Relaxed structures from a DFT study of Pd on Si's site in Si2ON2 (Cmc21)

They can include metastable forms and reference structures, such as a clean host or a free molecule. Learned potentials proposed many of the starting structures, and made any amorphous part.

A periodic cell (N32O16PdSi31, charge -2), relaxed in r2SCAN:
80
Lattice="8.8846 -5.5009 0 -8.8846 -5.5009 0 0 -5.5009 -9.712" pbc="T T T"
Si -3.002 -12.863 -9.683
Si -1.564 -10.149 -9.68
Si -2.851 -7.37 -9.694
O 4.477 -12.46 -9.601
O -4.562 -12.47 -9.498
Si 7.262 -10.068 -9.531
O 0.027 -9.885 -9.459
N 1.934 -11.75 -8.999
N 2.59 -9.038 -9.007
N -6.155 -8.929 -8.995
N 1.651 -6.456 -9.017
N -2.005 -11.652 -8.931
N 6.916 -11.646 -8.896
N -2.483 -8.892 -8.929
N 6.106 -8.897 -8.94
O -0.335 -15.036 -8.722
Si -5.971 -9.127 -7.374
Si 1.498 -6.347 -7.365
Si 1.584 -11.896 -7.325
Si -1.568 -11.812 -7.273
Si 2.832 -9.101 -7.31
Si -2.857 -9.055 -7.25
Si 5.933 -9.031 -7.236
Si -1.594 -6.271 -7.235
O -0.004 -12.16 -7.06
O -4.399 -9.423 -6.946
O 4.386 -9.357 -6.901
O -0.053 -6.581 -6.874
N 2.503 -13.129 -6.562
N -6.887 -10.373 -6.589
N 1.938 -10.373 -6.575
N 2.429 -7.6 -6.572
N -2.5 -13.027 -6.499
N -1.896 -10.288 -6.506
N 6.836 -10.287 -6.477
N -2.498 -7.546 -6.492
Si 1.629 -10.235 -4.886
Si -5.998 -7.511 -4.909
Si 2.869 -7.462 -4.921
Si 1.601 -4.735 -4.932
Si -1.523 -10.137 -4.832
Si -2.85 -7.401 -4.822
Si 6.029 -7.363 -4.823
Si -1.565 -4.633 -4.848
O 0.029 -4.373 -4.671
O 0.06 -9.873 -4.604
O -4.435 -7.16 -4.597
O 4.439 -7.086 -4.645
N 1.951 -11.78 -4.199
N 2.584 -8.986 -4.176
N -6.342 -9.024 -4.145
N 6.487 -8.849 -4.069
N 1.925 -6.244 -4.144
N -1.978 -6.124 -4.063
N -1.974 -11.604 -4.041
N -2.396 -8.879 -4.045
Si 2.954 -9.114 -2.482
Si -7.227 -6.394 -2.502
Si 1.581 -6.391 -2.466
Si 2.908 -3.659 -2.466
Si -2.815 -9.058 -2.376
Si -1.581 -6.303 -2.397
Si 7.391 -6.259 -2.376
Si -2.771 -3.503 -2.405
O 0.06 -12.169 -2.3
O -4.385 -9.468 -2.225
O 4.549 -9.288 -2.224
O -0.01 -6.676 -2.207
N 2.177 -10.45 -1.881
N -6.382 -7.677 -1.726
N 2.509 -7.617 -1.73
N 1.965 -4.887 -1.708
N -1.83 -10.244 -1.572
N -2.54 -7.519 -1.634
N 6.499 -7.518 -1.629
N -1.901 -4.782 -1.647
Pd 1.076 -10.119 -0.284
Si 2.918 -7.481 -0.035
Si 1.606 -4.738 -0.025
Si 2.766 -1.953 -0.03

A periodic cell (N32O16PdSi31, charge -2, atomic moments summing to 1.7 μB), relaxed in r2SCAN:
80
Lattice="8.8846 -5.5009 0 -8.8846 -5.5009 0 0 -5.5009 -9.712" pbc="T T T"
Si -3.01 -12.854 -9.696
Si -1.549 -10.153 -9.687
Si -2.84 -7.371 -9.695
O 4.479 -12.505 -9.559
Si 7.193 -10.028 -9.553
O -4.557 -12.418 -9.541
O 0.04 -9.888 -9.458
N 1.95 -11.747 -9
N 2.59 -9.015 -9.002
N -6.172 -8.947 -8.984
N 6.003 -8.899 -8.955
N 1.728 -6.404 -8.984
N -1.995 -11.657 -8.941
N 6.916 -11.626 -8.911
N -2.455 -8.889 -8.933
O -0.432 -14.904 -8.804
Si -5.963 -9.13 -7.354
Si 1.587 -11.89 -7.327
Si -1.562 -11.816 -7.283
Si -2.842 -9.053 -7.259
Si 2.83 -9.091 -7.302
Si 1.517 -6.34 -7.345
Si 5.913 -9.026 -7.244
Si -1.595 -6.26 -7.248
O 0.001 -12.163 -7.063
O -4.387 -9.421 -6.964
O 4.375 -9.356 -6.869
O -0.048 -6.568 -6.903
N 2.517 -13.123 -6.571
N -6.883 -10.364 -6.57
N 1.93 -10.366 -6.581
N 2.43 -7.593 -6.558
N -2.5 -13.026 -6.508
N -1.89 -10.289 -6.515
N 6.837 -10.277 -6.49
N -2.494 -7.539 -6.503
Si 1.623 -10.225 -4.887
Si -6.005 -7.501 -4.913
Si 2.879 -7.453 -4.916
Si 1.599 -4.729 -4.917
Si -1.569 -4.63 -4.857
Si -1.522 -10.131 -4.84
Si -2.857 -7.394 -4.833
Si 6.035 -7.359 -4.83
O 0.024 -4.374 -4.669
O 0.057 -9.845 -4.609
O -4.442 -7.142 -4.605
O 4.447 -7.067 -4.647
N 1.914 -11.788 -4.223
N 2.595 -8.979 -4.192
N -1.96 -11.603 -4.052
N -6.348 -9.012 -4.143
N -2.414 -8.878 -4.062
N 6.484 -8.847 -4.076
N 1.935 -6.236 -4.135
N -1.977 -6.123 -4.072
Si 2.953 -9.12 -2.5
Si -7.24 -6.376 -2.515
Si 1.588 -6.389 -2.458
Si 2.895 -3.64 -2.463
Si -2.83 -9.048 -2.392
Si -1.574 -6.302 -2.406
Si 7.376 -6.252 -2.379
Si -2.774 -3.504 -2.41
O 0.048 -12.147 -2.262
O -4.4 -9.443 -2.229
O 4.549 -9.299 -2.224
O -0.004 -6.671 -2.212
N 2.16 -10.435 -1.936
N -6.4 -7.661 -1.725
N 2.521 -7.617 -1.727
N 1.969 -4.88 -1.705
N -1.892 -4.779 -1.654
N -1.876 -10.246 -1.587
N -2.533 -7.517 -1.644
N 6.483 -7.515 -1.635
Pd 1.14 -10.069 -0.202
Si 2.92 -7.487 -0.038
Si 1.62 -4.729 -0.023
Si 2.783 -1.931 -0.035

A periodic cell (N32O16PdSi31), relaxed in r2SCAN:
80
Lattice="8.8846 -5.5009 0 -8.8846 -5.5009 0 0 -5.5009 -9.712" pbc="T T T"
Si -2.964 -12.843 -9.688
Si -1.55 -10.149 -9.684
Si -2.862 -7.403 -9.692
Si 7.183 -10.072 -9.558
O 4.426 -12.644 -9.536
O -4.532 -12.456 -9.505
O 0.037 -9.875 -9.461
N 1.934 -11.752 -8.999
N -6.305 -9.002 -8.994
N 2.542 -8.982 -8.998
N 1.756 -6.356 -9.026
O -0.295 -15.077 -8.872
N -1.983 -11.646 -8.93
N 6.845 -11.629 -8.902
N -2.45 -8.894 -8.924
N 6.139 -8.869 -8.923
Si 1.567 -11.89 -7.321
Si -1.575 -11.807 -7.265
Si -6.012 -9.162 -7.318
Si -2.86 -9.065 -7.259
Si 2.835 -9.105 -7.302
Si 1.488 -6.363 -7.313
Si 5.939 -9.02 -7.22
Si -1.639 -6.283 -7.243
O -0.01 -12.174 -7.057
O -4.428 -9.441 -7.054
O -0.076 -6.639 -6.991
O 4.387 -9.373 -6.926
N 2.5 -13.138 -6.58
N -6.938 -10.386 -6.565
N 1.929 -10.372 -6.579
N 2.435 -7.599 -6.568
N -2.509 -13.02 -6.489
N -1.915 -10.29 -6.495
N 6.867 -10.278 -6.491
N -2.535 -7.55 -6.497
Si 1.606 -10.23 -4.894
Si -6.005 -7.512 -4.911
Si 2.882 -7.464 -4.906
Si 1.576 -4.745 -4.892
Si -1.53 -10.129 -4.825
Si -2.872 -7.399 -4.822
Si 6.036 -7.356 -4.811
Si -1.575 -4.634 -4.844
O 0.053 -9.845 -4.596
O -4.457 -7.143 -4.593
O 4.442 -7.075 -4.627
O 0.016 -4.38 -4.639
N 1.91 -11.789 -4.2
N -6.342 -9.032 -4.152
N 2.593 -9.006 -4.177
N -2.426 -8.88 -4.051
N 6.479 -8.849 -4.07
N 1.917 -6.262 -4.135
N -1.992 -6.125 -4.072
N -1.935 -11.612 -4.03
Si 2.988 -9.13 -2.502
Si -7.215 -6.414 -2.51
Si 1.545 -6.41 -2.465
Si 2.913 -3.689 -2.477
Si -2.831 -9.043 -2.386
Si -1.597 -6.296 -2.408
Si 7.382 -6.239 -2.36
Si -2.753 -3.495 -2.405
O -4.391 -9.478 -2.206
O 4.562 -9.245 -2.193
O -0.033 -6.688 -2.201
O 0.082 -12.032 -2.136
N 2.287 -10.503 -1.844
N -6.39 -7.702 -1.737
N 2.427 -7.683 -1.712
N 1.977 -4.916 -1.706
N -1.85 -10.225 -1.574
N -2.55 -7.511 -1.64
N 6.498 -7.505 -1.623
N -1.894 -4.776 -1.649
Pd 1.251 -10.165 -0.195
Si 2.857 -7.493 -0.058
Si 2.842 -1.962 -0.076
Si 1.596 -4.733 -0.035

A periodic cell (N32O16PdSi31, atomic moments summing to 1.7 μB), relaxed in r2SCAN:
80
Lattice="8.8846 -5.5009 0 -8.8846 -5.5009 0 0 -5.5009 -9.712" pbc="T T T"
Si -2.97 -12.853 -9.694
Si -1.555 -10.155 -9.689
Si -2.84 -7.395 -9.701
O 4.472 -12.53 -9.564
Si 7.167 -10.089 -9.603
O -4.537 -12.47 -9.498
O 0.028 -9.867 -9.455
O -0.294 -15.024 -9.019
N 2.669 -14.416 -8.975
N 1.935 -11.736 -8.99
N 2.57 -9.017 -8.992
N 1.719 -6.428 -9
N -1.984 -11.655 -8.937
N 6.908 -11.642 -8.914
N -2.468 -8.899 -8.936
N 6.142 -8.887 -8.933
Si 1.573 -11.887 -7.315
Si -1.569 -11.813 -7.273
Si -5.972 -9.134 -7.31
Si -2.846 -9.064 -7.262
Si 2.845 -9.114 -7.296
Si 1.505 -6.374 -7.309
Si 5.942 -9.03 -7.229
Si -1.609 -6.286 -7.245
O -0.005 -12.184 -7.06
O -4.403 -9.445 -7.003
O 4.397 -9.389 -6.914
O -0.056 -6.623 -6.935
N 2.511 -13.121 -6.56
N -6.917 -10.372 -6.581
N 1.929 -10.37 -6.564
N 2.449 -7.608 -6.556
N -2.512 -13.025 -6.501
N -1.893 -10.29 -6.51
N 6.89 -10.275 -6.509
N -2.523 -7.546 -6.508
Si 1.604 -10.22 -4.884
Si -5.995 -7.492 -4.896
Si 2.878 -7.451 -4.901
Si 1.583 -4.725 -4.908
Si -1.565 -4.638 -4.854
Si -1.532 -10.137 -4.836
Si -2.861 -7.399 -4.833
Si 6.029 -7.37 -4.825
O 0.048 -9.853 -4.583
O -4.443 -7.132 -4.589
O 4.441 -7.083 -4.618
O 0.022 -4.362 -4.649
N 1.939 -11.761 -4.169
N 2.571 -8.984 -4.159
N -1.945 -11.623 -4.053
N -6.351 -9.009 -4.145
N -2.432 -8.888 -4.067
N 6.459 -8.868 -4.082
N 1.923 -6.237 -4.137
N -1.971 -6.133 -4.082
Si 2.982 -9.08 -2.496
Si -7.246 -6.419 -2.495
Si 1.554 -6.385 -2.466
Si 2.898 -3.666 -2.471
Si -2.848 -9.046 -2.404
Si -1.585 -6.309 -2.414
Si 7.358 -6.258 -2.385
Si -2.767 -3.521 -2.414
O 0.056 -12.05 -2.176
O -4.408 -9.462 -2.214
O 4.544 -9.309 -2.187
O -0.02 -6.694 -2.201
N 2.212 -10.452 -1.821
N -6.39 -7.673 -1.719
N 2.48 -7.628 -1.712
N 1.958 -4.888 -1.703
N -1.895 -4.79 -1.656
N -1.895 -10.252 -1.604
N -2.549 -7.521 -1.648
N 6.488 -7.53 -1.64
Pd 1.311 -10.121 -0.158
Si 2.91 -7.429 -0.046
Si 1.591 -4.725 -0.025
Si 2.823 -1.98 -0.038

A periodic cell (N32O16PdSi31, charge +2), relaxed in r2SCAN:
80
Lattice="8.8846 -5.5009 0 -8.8846 -5.5009 0 0 -5.5009 -9.712" pbc="T T T"
Si -1.567 -10.189 -9.709
Si 7.101 -10.153 -9.7
O 4.485 -12.566 -9.53
O -4.501 -12.522 -9.513
O 0.005 -9.876 -9.446
O -0.307 -14.984 -9.328
N -1.966 -11.69 -8.951
N 1.952 -11.716 -8.968
N 6.935 -11.674 -8.954
N 2.492 -8.954 -8.966
N -2.485 -8.941 -8.952
N 1.838 -6.314 -8.983
N -6.177 -8.927 -8.945
N 6.204 -8.912 -8.947
Si 1.565 -11.87 -7.291
Si -1.566 -11.842 -7.281
Si -2.825 -9.089 -7.273
Si 2.84 -9.109 -7.275
Si 1.533 -6.365 -7.254
Si -1.603 -6.315 -7.273
Si -5.946 -9.131 -7.222
Si 5.957 -9.062 -7.235
O 0.001 -12.224 -7.068
O -4.39 -9.467 -6.998
O 4.4 -9.43 -6.993
O -0.033 -6.652 -7.024
N -6.936 -10.352 -6.556
N -2.523 -13.054 -6.522
N 2.521 -13.102 -6.544
N 1.911 -10.353 -6.54
N -1.882 -10.317 -6.528
N 6.919 -10.302 -6.537
N -2.517 -7.563 -6.535
N 2.479 -7.593 -6.537
Si 1.569 -10.191 -4.865
Si -5.986 -7.461 -4.868
Si -2.864 -7.417 -4.859
Si 2.884 -7.432 -4.871
Si -1.572 -4.668 -4.866
Si 1.562 -4.704 -4.872
Si -1.551 -10.165 -4.849
Si 6.022 -7.409 -4.844
O 0.019 -9.852 -4.556
O -4.438 -7.105 -4.591
O 4.444 -7.097 -4.596
O 0.004 -4.355 -4.637
N -1.932 -11.672 -4.091
N 1.941 -11.724 -4.123
N -6.377 -8.975 -4.133
N 2.538 -8.965 -4.132
N -2.488 -8.926 -4.107
N 6.417 -8.918 -4.104
N -1.946 -6.174 -4.109
N 1.93 -6.216 -4.117
Si -2.898 -9.059 -2.451
Si 2.973 -9.067 -2.488
Si -7.307 -6.426 -2.47
Si 1.537 -6.379 -2.453
Si 2.862 -3.659 -2.464
Si -1.58 -6.341 -2.438
Si 7.306 -6.298 -2.423
Si -2.791 -3.574 -2.434
O -4.455 -9.429 -2.195
O 4.514 -9.357 -2.173
O -0.019 -6.724 -2.191
O 0.012 -12.003 -2.122
N 2.172 -10.445 -1.764
N -2.008 -10.31 -1.661
N -6.437 -7.664 -1.704
N -2.54 -7.557 -1.679
N 2.462 -7.636 -1.678
N 6.462 -7.577 -1.666
N 1.94 -4.885 -1.686
N -1.907 -4.828 -1.674
Si 2.865 -1.98 -0.059
Pd 1.408 -10.074 -0.049
Si -2.925 -7.373 -0.017
Si 2.926 -7.38 -0.044
Si 1.557 -4.711 -0.018
Si -2.826 -1.944 -0.007

A periodic cell (N32O16PdSi31, charge -4), relaxed in r2SCAN:
80
Lattice="8.8846 -5.5009 0 -8.8846 -5.5009 0 0 -5.5009 -9.712" pbc="T T T"
Si -1.309 -15.451 -9.71
Si -2.895 -12.969 -9.687
Si 2.937 -13.003 -9.692
Si -1.593 -10.172 -9.681
Si 1.598 -10.24 -9.684
Si 2.821 -7.437 -9.688
Si -2.839 -7.335 -9.69
O 4.483 -12.423 -9.591
O -4.472 -12.598 -9.476
O 0.004 -9.9 -9.451
Pd 0.852 -15.591 -9.398
N 2.559 -9.028 -8.951
N -2 -11.674 -8.93
N 1.952 -11.75 -8.945
N 6.968 -11.643 -8.93
N -6.027 -8.951 -8.929
N 6.223 -8.99 -8.933
N -2.505 -8.905 -8.934
N 1.823 -6.391 -8.917
Si 1.59 -11.898 -7.28
Si -1.565 -11.844 -7.282
Si -5.933 -9.129 -7.312
Si 2.841 -9.098 -7.259
Si 5.966 -9.094 -7.275
Si -1.542 -6.286 -7.295
Si 1.535 -6.318 -7.311
Si -2.845 -9.063 -7.249
O 0 -12.181 -7.03
O 4.409 -9.388 -6.902
O -4.366 -9.42 -6.836
O -0.017 -6.631 -6.842
N -2.493 -13.075 -6.515
N 2.495 -13.133 -6.51
N -6.824 -10.377 -6.484
N 1.943 -10.375 -6.522
N -1.887 -10.315 -6.524
N 6.897 -10.311 -6.491
N -2.471 -7.55 -6.51
N 2.449 -7.605 -6.503
Si -6.028 -7.491 -4.854
Si 2.874 -7.465 -4.861
Si 1.615 -4.732 -4.858
Si -1.538 -10.177 -4.841
Si 1.615 -10.227 -4.823
Si -2.864 -7.429 -4.848
Si 6.032 -7.422 -4.843
Si -1.566 -4.679 -4.845
O 0.033 -9.866 -4.606
O -4.447 -7.153 -4.605
O 4.455 -7.105 -4.626
O 0.024 -4.402 -4.634
N 1.922 -11.775 -4.143
N -1.947 -11.675 -4.091
N -6.383 -8.99 -4.076
N 2.557 -8.971 -4.124
N -2.458 -8.929 -4.091
N 6.434 -8.918 -4.072
N -1.985 -6.167 -4.072
N 1.967 -6.227 -4.075
Si -2.84 -9.106 -2.404
Si 2.838 -9.146 -2.397
Si 1.591 -6.381 -2.403
Si -7.299 -6.333 -2.415
Si -1.597 -6.338 -2.4
Si 7.35 -6.32 -2.398
Si -2.859 -3.558 -2.397
Si 2.874 -3.611 -2.403
O 0.009 -12.284 -2.287
O -0.012 -6.597 -2.251
O -4.427 -9.447 -2.221
O 4.464 -9.376 -2.203
N 1.919 -10.356 -1.844
N -1.924 -10.333 -1.671
N -6.385 -7.621 -1.669
N -2.564 -7.556 -1.679
N 2.516 -7.596 -1.67
N 1.958 -4.863 -1.652
N 6.433 -7.572 -1.649
N -1.952 -4.82 -1.644
O -0.41 -8.57 -0.248

A periodic cell (N32O16PdSi31, charge -3, atomic moments summing to 0.8 μB), relaxed in r2SCAN:
80
Lattice="8.8846 -5.5009 0 -8.8846 -5.5009 0 0 -5.5009 -9.712" pbc="T T T"
Si -2.938 -12.939 -9.709
Si -1.591 -10.181 -9.699
Si -2.854 -7.395 -9.71
O 4.493 -12.421 -9.584
O -4.499 -12.544 -9.502
Si 7.488 -10.152 -9.549
O -0.003 -9.88 -9.477
N -2.628 -14.454 -8.991
N -1.97 -11.698 -8.955
N 1.951 -11.707 -8.995
N 2.541 -8.979 -9.006
N -6.109 -8.901 -8.976
N -2.525 -8.94 -8.953
N 1.761 -6.338 -8.981
N 6.978 -11.728 -8.938
O -0.368 -15.309 -8.266
Si -5.948 -9.089 -7.358
Si 1.61 -11.852 -7.32
Si -1.55 -11.84 -7.292
Si -2.846 -9.065 -7.261
Si 2.85 -9.053 -7.32
Si 5.999 -9.083 -7.297
Si -1.515 -6.27 -7.279
Si 1.531 -6.293 -7.346
O 0.025 -12.133 -7.065
O 4.418 -9.325 -7.014
O -4.386 -9.395 -6.901
O 0.003 -6.634 -6.837
N 2.518 -13.085 -6.552
N -6.86 -10.329 -6.552
N 1.965 -10.329 -6.568
N 2.472 -7.557 -6.564
N -2.45 -13.083 -6.524
N 6.772 -10.366 -6.455
N -1.911 -10.326 -6.531
N -2.436 -7.57 -6.516
Si -1.537 -10.175 -4.855
Si 1.626 -10.188 -4.879
Si -5.997 -7.457 -4.897
Si -2.834 -7.435 -4.857
Si 2.879 -7.418 -4.915
Si 6.037 -7.415 -4.858
Si -1.591 -4.68 -4.855
Si 1.591 -4.686 -4.915
O 4.46 -7.074 -4.667
O 0.001 -4.369 -4.681
O 0.041 -9.864 -4.647
O -4.417 -7.147 -4.623
N 1.967 -11.722 -4.179
N 2.559 -8.927 -4.17
N -1.951 -11.666 -4.09
N -6.386 -8.953 -4.121
N -2.438 -8.932 -4.077
N 6.419 -8.914 -4.082
N -1.948 -6.18 -4.071
N 1.954 -6.187 -4.128
Si 2.862 -9.086 -2.459
Si -7.306 -6.318 -2.482
Si 1.603 -6.337 -2.451
Si -2.827 -9.113 -2.393
Si -1.57 -6.339 -2.409
Si 7.345 -6.316 -2.406
Si -2.857 -3.566 -2.417
Si 2.879 -3.573 -2.448
O 0.012 -12.264 -2.326
O -4.424 -9.412 -2.227
O 4.459 -9.39 -2.217
O 0.014 -6.643 -2.196
N 1.88 -10.297 -1.915
N -6.379 -7.571 -1.716
N -2.499 -7.574 -1.663
N 6.431 -7.578 -1.664
N 2.546 -7.549 -1.718
N -1.947 -4.826 -1.663
N 1.942 -4.816 -1.702
N -1.908 -10.332 -1.618
Pd 0.889 -10 -0.15
Si 2.941 -7.454 -0.015
Si 1.588 -4.697 -0.019
Si 2.789 -1.892 -0.016

A periodic cell (N32O16PdSi31, charge -1, atomic moments summing to 0.8 μB), relaxed in r2SCAN:
80
Lattice="8.8846 -5.5009 0 -8.8846 -5.5009 0 0 -5.5009 -9.712" pbc="T T T"
Si -2.982 -12.85 -9.684
Si -1.551 -10.149 -9.682
Si -2.857 -7.39 -9.691
O 4.451 -12.559 -9.559
O -4.545 -12.46 -9.499
Si 7.204 -10.071 -9.539
O 0.036 -9.872 -9.461
N 2.614 -14.449 -8.998
N 1.934 -11.743 -9.003
N 2.575 -9.013 -9.005
N 1.706 -6.408 -9.021
N -1.988 -11.649 -8.931
N 6.873 -11.639 -8.895
N -2.463 -8.896 -8.928
N 6.12 -8.879 -8.924
O -0.317 -15.079 -8.814
Si -6.002 -9.139 -7.356
Si 1.578 -11.889 -7.328
Si -1.569 -11.808 -7.268
Si -2.862 -9.061 -7.257
Si 2.835 -9.1 -7.309
Si 1.493 -6.356 -7.344
Si 5.934 -9.024 -7.221
Si -1.617 -6.28 -7.236
O -0.005 -12.165 -7.058
O -4.42 -9.429 -7.02
O 4.386 -9.364 -6.907
O -0.064 -6.612 -6.93
N 2.508 -13.127 -6.574
N -6.915 -10.376 -6.583
N 1.933 -10.368 -6.58
N 2.435 -7.597 -6.571
N -2.501 -13.022 -6.492
N -1.911 -10.289 -6.499
N 6.852 -10.283 -6.483
N -2.518 -7.551 -6.493
Si 1.619 -10.229 -4.893
Si -5.997 -7.507 -4.913
Si 2.878 -7.458 -4.916
Si 1.59 -4.735 -4.917
Si -1.525 -10.132 -4.829
Si -2.858 -7.399 -4.82
Si 6.036 -7.357 -4.815
Si -1.567 -4.633 -4.846
O 0.025 -4.372 -4.657
O 0.058 -9.857 -4.601
O -4.443 -7.149 -4.593
O 4.444 -7.077 -4.636
N 1.934 -11.78 -4.202
N -6.339 -9.024 -4.151
N 2.59 -8.992 -4.181
N 6.487 -8.848 -4.07
N 1.924 -6.247 -4.144
N -1.979 -6.125 -4.067
N -1.949 -11.607 -4.032
N -2.408 -8.879 -4.046
Si 2.981 -9.113 -2.499
Si -7.21 -6.4 -2.509
Si 1.568 -6.395 -2.47
Si 2.914 -3.669 -2.473
Si -2.82 -9.05 -2.379
Si -1.583 -6.301 -2.402
Si 7.389 -6.249 -2.365
Si -2.755 -3.499 -2.405
O 0.078 -12.089 -2.208
O -4.384 -9.475 -2.217
O 4.563 -9.268 -2.21
O -0.016 -6.684 -2.203
N 2.247 -10.47 -1.867
N -6.377 -7.684 -1.732
N 2.481 -7.639 -1.728
N 1.97 -4.895 -1.712
N -1.839 -10.235 -1.568
N -2.541 -7.515 -1.635
N 6.5 -7.512 -1.624
N -1.891 -4.779 -1.648
Pd 1.189 -10.135 -0.242
Si 2.884 -7.48 -0.05
Si 1.605 -4.728 -0.033
Si 2.805 -1.956 -0.049

A periodic cell (N32O16PdSi31, charge +1, atomic moments summing to 0.8 μB), relaxed in r2SCAN:
80
Lattice="8.8846 -5.5009 0 -8.8846 -5.5009 0 0 -5.5009 -9.712" pbc="T T T"
Si -2.945 -12.857 -9.71
Si -1.556 -10.167 -9.7
Si -2.847 -7.418 -9.708
Si 7.145 -10.101 -9.634
O 4.45 -12.606 -9.528
O -4.516 -12.472 -9.512
O 0.024 -9.868 -9.461
O -0.295 -14.996 -9.082
N 1.935 -11.736 -8.985
N -6.249 -8.963 -8.966
N 2.526 -8.974 -8.985
N 1.789 -6.359 -9.007
N -1.97 -11.667 -8.944
N 6.901 -11.648 -8.935
N -2.465 -8.913 -8.943
N 6.152 -8.892 -8.943
Si 1.562 -11.885 -7.308
Si -1.573 -11.824 -7.276
Si -5.979 -9.148 -7.273
Si -2.843 -9.074 -7.271
Si 2.84 -9.115 -7.289
Si 1.514 -6.373 -7.28
Si -1.619 -6.297 -7.262
Si 5.943 -9.041 -7.236
O -0.008 -12.201 -7.057
O -4.409 -9.45 -7.028
O -0.053 -6.646 -7.009
O 4.394 -9.412 -6.946
N 2.509 -13.124 -6.564
N -6.933 -10.375 -6.564
N 1.916 -10.367 -6.564
N 2.459 -7.605 -6.552
N -2.523 -13.035 -6.511
N -1.899 -10.3 -6.517
N 6.902 -10.284 -6.523
N -2.525 -7.553 -6.52
Si 1.585 -10.219 -4.885
Si -5.993 -7.49 -4.895
Si 2.88 -7.453 -4.888
Si 1.571 -4.728 -4.885
Si -1.571 -4.648 -4.86
Si -1.543 -10.148 -4.842
Si -2.866 -7.405 -4.844
Si 6.025 -7.383 -4.832
O 0.035 -9.855 -4.577
O -4.446 -7.123 -4.598
O 4.438 -7.092 -4.609
O 0.014 -4.364 -4.642
N 1.927 -11.762 -4.168
N 2.558 -8.99 -4.155
N -1.941 -11.641 -4.064
N -6.352 -9.009 -4.146
N -2.454 -8.901 -4.084
N 6.443 -8.885 -4.092
N 1.92 -6.243 -4.127
N -1.966 -6.147 -4.095
Si 2.976 -9.097 -2.5
Si -7.269 -6.443 -2.503
Si 1.539 -6.395 -2.459
Si 2.898 -3.681 -2.476
Si -2.857 -9.051 -2.422
Si -1.59 -6.316 -2.425
Si 7.339 -6.27 -2.396
Si -2.779 -3.536 -2.424
O -4.414 -9.465 -2.203
O 4.531 -9.329 -2.183
O -0.027 -6.703 -2.194
O 0.043 -12.048 -2.145
N 2.215 -10.483 -1.807
N -6.398 -7.684 -1.726
N 2.442 -7.665 -1.695
N -2.547 -7.532 -1.663
N 6.462 -7.538 -1.651
N 1.963 -4.901 -1.698
N -1.901 -4.799 -1.665
N -1.908 -10.261 -1.624
Pd 1.331 -10.143 -0.118
Si 2.863 -1.979 -0.068
Si 2.885 -7.441 -0.047
Si 1.578 -4.724 -0.028

A periodic cell (N32O16PdSi31, charge -4), relaxed in r2SCAN:
80
Lattice="8.8846 -5.5009 0 -8.8846 -5.5009 0 0 -5.5009 -9.712" pbc="T T T"
Si 7.504 -10.165 -9.671
Si 2.832 -7.407 -9.711
O -4.441 -12.624 -9.576
O 4.455 -12.438 -9.582
O -0.018 -9.869 -9.51
N -2.558 -14.464 -9.011
N -1.957 -11.704 -8.99
N 1.925 -11.707 -8.987
N 6.961 -11.739 -9.038
N 2.535 -8.997 -8.997
N -6.152 -8.906 -8.96
N -2.547 -8.945 -8.999
N 1.964 -6.311 -8.906
O 8.418 -10.103 -8.111
Si -5.942 -9.093 -7.351
Si -1.318 -6.074 -7.431
Si 1.593 -11.862 -7.311
Si -1.57 -11.835 -7.32
Si 2.858 -9.075 -7.312
Si 6.014 -9.1 -7.329
Si -2.818 -9 -7.291
Si 1.621 -6.325 -7.321
O 0.003 -12.147 -7.067
O 4.43 -9.361 -7.073
O -4.365 -9.347 -6.922
O 0.084 -6.719 -6.851
N -2.485 -13.078 -6.557
N -1.912 -10.314 -6.58
N 1.963 -10.343 -6.551
N -2.373 -7.513 -6.593
N 2.491 -13.093 -6.537
N -6.822 -10.341 -6.519
N 2.521 -7.595 -6.519
N 6.728 -10.374 -6.441
Si -2.819 -7.414 -4.957
Si -1.555 -10.173 -4.9
Si 1.61 -10.193 -4.86
Si -6.004 -7.441 -4.887
Si 2.88 -7.437 -4.877
Si 6.025 -7.431 -4.886
Si -1.61 -4.693 -4.87
Si 1.588 -4.685 -4.904
O 0.022 -9.869 -4.665
O -4.414 -7.132 -4.673
O -0.011 -4.378 -4.694
O 4.458 -7.09 -4.628
N -1.953 -11.68 -4.151
N 1.959 -11.717 -4.141
N -6.41 -8.936 -4.112
N -2.468 -8.926 -4.148
N 2.533 -8.935 -4.138
N 6.387 -8.93 -4.102
N -1.949 -6.191 -4.093
N 1.961 -6.185 -4.114
Si -2.849 -9.106 -2.465
Si 7.288 -6.337 -2.455
Si 2.786 -9.108 -2.419
Si -7.368 -6.295 -2.439
Si -1.572 -6.341 -2.44
Si 1.603 -6.329 -2.442
Si -2.922 -3.592 -2.443
Si 2.849 -3.543 -2.441
O -0.043 -12.293 -2.336
O -4.451 -9.355 -2.257
O 4.396 -9.446 -2.22
O 0.013 -6.604 -2.209
N 1.727 -10.253 -1.885
N -1.995 -10.36 -1.716
N -6.421 -7.554 -1.693
N -2.467 -7.595 -1.706
N 6.351 -7.593 -1.718
N 2.532 -7.547 -1.709
N -1.978 -4.833 -1.691
N 1.947 -4.811 -1.693
Pd 0.79 -9.953 -0.031
Si -2.88 -7.473 -0.038
Si 2.902 -7.466 -0.003
Si -1.607 -4.678 -0.019
Si 1.576 -4.695 -0.014
Si -2.889 -1.898 -0.035
